Relaxed structures: SiC

In SiC, one C atom in 36 was replaced by Se or Br. All runs used one cell of 72 atoms, in which the atoms and the lattice relaxed.

Se substituting for C in SiC (P63mc), 1 in 36, spin-polarized, relaxed in r2SCAN (our DFT code):
{"group": "P3m1", "cell": {"a": 9.278, "c": 10.177}, "sites": [["C", "1a", 0, 0, 0.6899], ["C", "1b", "1/3", "2/3", 0.1873], ["C", "1b", "1/3", "2/3", 0.6901], ["C", "1c", "2/3", "1/3", 0.1904], ["C", "1c", "2/3", "1/3", 0.6896], ["C", "3d", 0.1109, 0.5554, 0.4408], ["C", "3d", 0.1112, 0.5556, 0.9392], ["C", "3d", 0.113, 0.2259, 0.9352], ["C", "3d", 0.1131, 0.2262, 0.4448], ["C", "3d", 0.4442, 0.2221, 0.4401], ["C", "3d", 0.445, 0.2225, 0.9398], ["C", "6e", 0.3349, 0.001, 0.6904], ["C", "6e", 0.3386, 0.0022, 0.1883], ["Se", "1a", 0, 0, 0.1918], ["Si", "1a", 0, 0, 0.5018], ["Si", "1a", 0, 0, 0.9702], ["Si", "1b", "1/3", "2/3", 0.0018], ["Si", "1b", "1/3", "2/3", 0.5027], ["Si", "1c", "2/3", "1/3", 0.0033], ["Si", "1c", "2/3", "1/3", 0.5021], ["Si", "3d", 0.1113, 0.5557, 0.7528], ["Si", "3d", 0.1127, 0.2255, 0.7486], ["Si", "3d", 0.1144, 0.5572, 0.2537], ["Si", "3d", 0.1356, 0.2711, 0.2658], ["Si", "3d", 0.445, 0.2225, 0.2526], ["Si", "3d", 0.4453, 0.2227, 0.7529], ["Si", "6e", 0.3345, 0.0007, 0.0016], ["Si", "6e", 0.3359, 0.0011, 0.5047]]}

Se substituting for C in SiC (P63mc), 1 in 36, spin-polarized, relaxed in PBEsol (our DFT code):
{"group": "P3m1", "cell": {"a": 9.276, "c": 10.17}, "sites": [["C", "1a", 0, 0, 0.6901], ["C", "1b", "1/3", "2/3", 0.1884], ["C", "1b", "1/3", "2/3", 0.6899], ["C", "1c", "2/3", "1/3", 0.1904], ["C", "1c", "2/3", "1/3", 0.6898], ["C", "3d", 0.111, 0.5555, 0.4402], ["C", "3d", 0.1113, 0.5556, 0.9395], ["C", "3d", 0.113, 0.226, 0.445], ["C", "3d", 0.1133, 0.2266, 0.9349], ["C", "3d", 0.4443, 0.2221, 0.44], ["C", "3d", 0.445, 0.2225, 0.9401], ["C", "6e", 0.3351, 0.0011, 0.6903], ["C", "6e", 0.3382, 0.0018, 0.1886], ["Se", "1a", 0, 0, 0.1896], ["Si", "1a", 0, 0, 0.5021], ["Si", "1a", 0, 0, 0.9673], ["Si", "1b", "1/3", "2/3", 0.0021], ["Si", "1b", "1/3", "2/3", 0.5026], ["Si", "1c", "2/3", "1/3", 0.0034], ["Si", "1c", "2/3", "1/3", 0.5025], ["Si", "3d", 0.1115, 0.5557, 0.753], ["Si", "3d", 0.113, 0.2259, 0.7482], ["Si", "3d", 0.1135, 0.5568, 0.2537], ["Si", "3d", 0.1343, 0.2685, 0.2658], ["Si", "3d", 0.4451, 0.2225, 0.253], ["Si", "3d", 0.4453, 0.2227, 0.7532], ["Si", "6e", 0.3343, 0.0005, 0.0017], ["Si", "6e", 0.3361, 0.0014, 0.5048]]}

Se substituting for C in SiC (P63mc), 1 in 36, spin-polarized, relaxed in r2SCAN+D3(BJ)-ATM (our DFT code):
{"group": "P3m1", "cell": {"a": 9.254, "c": 10.153}, "sites": [["C", "1a", 0, 0, 0.69], ["C", "1b", "1/3", "2/3", 0.1873], ["C", "1b", "1/3", "2/3", 0.6901], ["C", "1c", "2/3", "1/3", 0.1904], ["C", "1c", "2/3", "1/3", 0.6896], ["C", "3d", 0.1109, 0.5554, 0.4408], ["C", "3d", 0.1112, 0.5556, 0.9392], ["C", "3d", 0.113, 0.226, 0.9352], ["C", "3d", 0.113, 0.2261, 0.4449], ["C", "3d", 0.4442, 0.2221, 0.4401], ["C", "3d", 0.445, 0.2225, 0.9398], ["C", "6e", 0.3349, 0.001, 0.6904], ["C", "6e", 0.3387, 0.0023, 0.1882], ["Se", "1a", 0, 0, 0.1917], ["Si", "1a", 0, 0, 0.5019], ["Si", "1a", 0, 0, 0.97], ["Si", "1b", "1/3", "2/3", 0.0018], ["Si", "1b", "1/3", "2/3", 0.5027], ["Si", "1c", "2/3", "1/3", 0.0033], ["Si", "1c", "2/3", "1/3", 0.5021], ["Si", "3d", 0.1113, 0.5557, 0.7528], ["Si", "3d", 0.1128, 0.2255, 0.7486], ["Si", "3d", 0.1144, 0.5572, 0.2537], ["Si", "3d", 0.1355, 0.2711, 0.2658], ["Si", "3d", 0.445, 0.2225, 0.2526], ["Si", "3d", 0.4454, 0.2227, 0.753], ["Si", "6e", 0.3345, 0.0007, 0.0016], ["Si", "6e", 0.3359, 0.0012, 0.5047]]}

Br substituting for C in SiC (P63mc), 1 in 36, relaxed in r2SCAN (our DFT code):
{"group": "P3m1", "cell": {"a": 9.283, "c": 10.19}, "sites": [["Br", "1a", 0, 0, 0.192], ["C", "1a", 0, 0, 0.6897], ["C", "1b", "1/3", "2/3", 0.1844], ["C", "1b", "1/3", "2/3", 0.6903], ["C", "1c", "2/3", "1/3", 0.1907], ["C", "1c", "2/3", "1/3", 0.6892], ["C", "3d", 0.1104, 0.5552, 0.4417], ["C", "3d", 0.1109, 0.5555, 0.9386], ["C", "3d", 0.1128, 0.2256, 0.9358], ["C", "3d", 0.1131, 0.2263, 0.4443], ["C", "3d", 0.4441, 0.222, 0.4401], ["C", "3d", 0.4454, 0.2227, 0.9393], ["C", "6e", 0.3348, 0.0012, 0.6907], ["C", "6e", 0.3393, 0.0038, 0.1871], ["Si", "1a", 0, 0, 0.5001], ["Si", "1a", 0, 0, 0.9656], ["Si", "1b", "1/3", "2/3", 0.0008], ["Si", "1b", "1/3", "2/3", 0.5029], ["Si", "1c", "2/3", "1/3", 0.0035], ["Si", "1c", "2/3", "1/3", 0.5016], ["Si", "3d", 0.1112, 0.5556, 0.7527], ["Si", "3d", 0.1128, 0.2256, 0.7483], ["Si", "3d", 0.1164, 0.5582, 0.254], ["Si", "3d", 0.1467, 0.2934, 0.2707], ["Si", "3d", 0.4446, 0.2223, 0.2522], ["Si", "3d", 0.4456, 0.2228, 0.7529], ["Si", "6e", 0.335, 0.0012, 0.0016], ["Si", "6e", 0.336, 0.0014, 0.5052]]}

Br substituting for C in SiC (P63mc), 1 in 36, relaxed in PBEsol (our DFT code):
{"group": "P3m1", "cell": {"a": 9.282, "c": 10.18}, "sites": [["Br", "1a", 0, 0, 0.1917], ["C", "1a", 0, 0, 0.6905], ["C", "1b", "1/3", "2/3", 0.1857], ["C", "1b", "1/3", "2/3", 0.6898], ["C", "1c", "2/3", "1/3", 0.1907], ["C", "1c", "2/3", "1/3", 0.6892], ["C", "3d", 0.1105, 0.5552, 0.4409], ["C", "3d", 0.1111, 0.5555, 0.9388], ["C", "3d", 0.1129, 0.2259, 0.4448], ["C", "3d", 0.1131, 0.2262, 0.9357], ["C", "3d", 0.4441, 0.2221, 0.44], ["C", "3d", 0.4454, 0.2227, 0.9394], ["C", "6e", 0.335, 0.0013, 0.6906], ["C", "6e", 0.339, 0.0036, 0.1873], ["Si", "1a", 0, 0, 0.5009], ["Si", "1a", 0, 0, 0.9635], ["Si", "1b", "1/3", "2/3", 0.0011], ["Si", "1b", "1/3", "2/3", 0.5022], ["Si", "1c", "2/3", "1/3", 0.0036], ["Si", "1c", "2/3", "1/3", 0.5017], ["Si", "3d", 0.1114, 0.5557, 0.7527], ["Si", "3d", 0.113, 0.226, 0.7482], ["Si", "3d", 0.1153, 0.5576, 0.2538], ["Si", "3d", 0.1454, 0.2908, 0.2707], ["Si", "3d", 0.4448, 0.2224, 0.2525], ["Si", "3d", 0.4457, 0.2228, 0.753], ["Si", "6e", 0.3349, 0.0011, 0.0016], ["Si", "6e", 0.3361, 0.0015, 0.5051]]}

Br substituting for C in SiC (P63mc), 1 in 36, relaxed in SG4 (VASP):
{"group": "P3m1", "cell": {"a": 9.258, "c": 10.156}, "sites": [["Br", "1a", 0, 0, 0.192], ["C", "1a", 0, 0, 0.6906], ["C", "1b", "1/3", "2/3", 0.1855], ["C", "1b", "1/3", "2/3", 0.6897], ["C", "1c", "2/3", "1/3", 0.1906], ["C", "1c", "2/3", "1/3", 0.689], ["C", "3d", 0.1105, 0.5552, 0.4408], ["C", "3d", 0.1111, 0.5555, 0.9387], ["C", "3d", 0.1128, 0.2256, 0.445], ["C", "3d", 0.1132, 0.2264, 0.9358], ["C", "3d", 0.4441, 0.222, 0.4399], ["C", "3d", 0.4454, 0.2227, 0.9394], ["C", "6e", 0.3351, 0.0013, 0.6906], ["C", "6e", 0.339, 0.0037, 0.1872], ["Si", "1a", 0, 0, 0.5013], ["Si", "1a", 0, 0, 0.9635], ["Si", "1b", "1/3", "2/3", 0.0011], ["Si", "1b", "1/3", "2/3", 0.5021], ["Si", "1c", "2/3", "1/3", 0.0036], ["Si", "1c", "2/3", "1/3", 0.5017], ["Si", "3d", 0.1114, 0.5557, 0.7527], ["Si", "3d", 0.113, 0.226, 0.7483], ["Si", "3d", 0.1151, 0.5576, 0.2537], ["Si", "3d", 0.1454, 0.2909, 0.2709], ["Si", "3d", 0.4449, 0.2224, 0.2525], ["Si", "3d", 0.4457, 0.2229, 0.753], ["Si", "6e", 0.335, 0.0011, 0.0016], ["Si", "6e", 0.3361, 0.0015, 0.5051]]}

Br substituting for C in SiC (P63mc), 1 in 36, relaxed in r2SCAN+D3(BJ)-ATM (our DFT code):
{"group": "P3m1", "cell": {"a": 9.259, "c": 10.165}, "sites": [["Br", "1a", 0, 0, 0.1922], ["C", "1a", 0, 0, 0.6898], ["C", "1b", "1/3", "2/3", 0.1844], ["C", "1b", "1/3", "2/3", 0.6902], ["C", "1c", "2/3", "1/3", 0.1907], ["C", "1c", "2/3", "1/3", 0.6891], ["C", "3d", 0.1104, 0.5552, 0.4417], ["C", "3d", 0.111, 0.5555, 0.9385], ["C", "3d", 0.1128, 0.2256, 0.9358], ["C", "3d", 0.1131, 0.2261, 0.4444], ["C", "3d", 0.4441, 0.222, 0.4401], ["C", "3d", 0.4454, 0.2227, 0.9393], ["C", "6e", 0.3348, 0.0012, 0.6907], ["C", "6e", 0.3393, 0.0038, 0.187], ["Si", "1a", 0, 0, 0.5002], ["Si", "1a", 0, 0, 0.9656], ["Si", "1b", "1/3", "2/3", 0.0008], ["Si", "1b", "1/3", "2/3", 0.5029], ["Si", "1c", "2/3", "1/3", 0.0035], ["Si", "1c", "2/3", "1/3", 0.5016], ["Si", "3d", 0.1113, 0.5556, 0.7527], ["Si", "3d", 0.1128, 0.2256, 0.7484], ["Si", "3d", 0.1163, 0.5582, 0.2541], ["Si", "3d", 0.1466, 0.2932, 0.2707], ["Si", "3d", 0.4447, 0.2223, 0.2523], ["Si", "3d", 0.4456, 0.2228, 0.753], ["Si", "6e", 0.335, 0.0012, 0.0016], ["Si", "6e", 0.336, 0.0014, 0.5052]]}

Br substituting for C in SiC (P63mc), 1 in 36, relaxed in HSE06 (our DFT code):
{"group": "P3m1", "cell": {"a": 9.268, "c": 10.167}, "sites": [["Br", "1a", 0, 0, 0.1918], ["C", "1a", 0, 0, 0.6903], ["C", "1b", "1/3", "2/3", 0.1848], ["C", "1b", "1/3", "2/3", 0.69], ["C", "1c", "2/3", "1/3", 0.1908], ["C", "1c", "2/3", "1/3", 0.6891], ["C", "3d", 0.1104, 0.5552, 0.4414], ["C", "3d", 0.111, 0.5555, 0.9387], ["C", "3d", 0.1128, 0.2257, 0.9358], ["C", "3d", 0.113, 0.2261, 0.4447], ["C", "3d", 0.4441, 0.222, 0.4401], ["C", "3d", 0.4454, 0.2227, 0.9394], ["C", "6e", 0.3349, 0.0012, 0.6908], ["C", "6e", 0.3391, 0.0036, 0.1872], ["Si", "1a", 0, 0, 0.5006], ["Si", "1a", 0, 0, 0.965], ["Si", "1b", "1/3", "2/3", 0.0009], ["Si", "1b", "1/3", "2/3", 0.5021], ["Si", "1c", "2/3", "1/3", 0.0035], ["Si", "1c", "2/3", "1/3", 0.5015], ["Si", "3d", 0.1113, 0.5557, 0.7525], ["Si", "3d", 0.1129, 0.2257, 0.7483], ["Si", "3d", 0.116, 0.558, 0.2537], ["Si", "3d", 0.1464, 0.2928, 0.271], ["Si", "3d", 0.4446, 0.2223, 0.2522], ["Si", "3d", 0.4457, 0.2228, 0.7529], ["Si", "6e", 0.335, 0.0012, 0.0016], ["Si", "6e", 0.3361, 0.0014, 0.5051]]}
